Crystal record: Y3ScCu4Si4 (C2/m)

Y3ScCu4Si4 was built from YCuSi (P63/mmc) by replacing 25% of the Y by Sc in an ordered pattern.

Structure relaxed by r2SCAN in our DFT code. Relaxed separately: PBEsol (our DFT code), the machine-learned potential PET-OMat-S and BEEF-vdW (VASP).

Computing times, on virtual CPUs of a shared AMD EPYC server
Method | k-points | One run
r2SCAN (our DFT code) | 7×7×7 | 3.1 min on 1 CPU
PBEsol (our DFT code) | 7×7×7 | 1.9 min on 1 CPU
BEEF-vdW (VASP) | 7×7×7 | not given
PET-OMat-S | n/a | under 1 s on 1 CPU
One run is the wall time to compute the 12-atom cell from scratch, at fixed geometry with those k-points, plus any analysis of its bands, orbitals and charges, which differs between methods.

BEEF-vdW is a GGA with nonlocal correlation for dispersion forces, fitted with surface chemistry in mind. The density of states is a broadened average over interpolated bands, and can be 20% or more from the value at the Fermi level itself.

Property | r2SCAN | PBEsol | PET-OMat-S | BEEF-vdW
Formation energy (eV/atom) | −0.717 | −0.703 | −0.663 | −0.637
Volume per atom (Å³) | 17.95 | 17.37 | 17.93 | 18.07
Bulk modulus (GPa) | n/a | 105 | 94 | n/a
Density of states within 0.4 eV of E_F (states/eV per atom) | 0.40 | 0.44 | n/a | 0.41
Shear modulus (GPa) | n/a | 64 | 61 | n/a
Debye temperature from elasticity (K) | n/a | 440 | 432 | n/a

It has no band gap in r2SCAN.

At 0 K, r2SCAN finds no imaginary vibration at the zone centre, though PBEsol finds it unstable, with imaginary vibration at the zone centre (down to 60i cm⁻¹).

The crystal is monoclinic (C2/m). Its primitive cell in POSCAR format:
Y3ScCu4Si4
1.0
-2.0458 3.5434 0
-6.1286 -3.5383 0.0028
4.0847 -0.004 7.4387
Si Cu Sc Y
4 4 1 3
Direct
0.8782 0.2079 0.7564
0.3792 0.7158 0.7584
0.1218 0.7921 0.2436
0.6208 0.2842 0.2416
0.6186 0.9536 0.2372
0.1197 0.4507 0.2394
0.3814 0.0464 0.7628
0.8803 0.5493 0.7606
0 0 0
0.5 0.5 0
0.2496 0.2491 0.4991
0.7504 0.7509 0.5009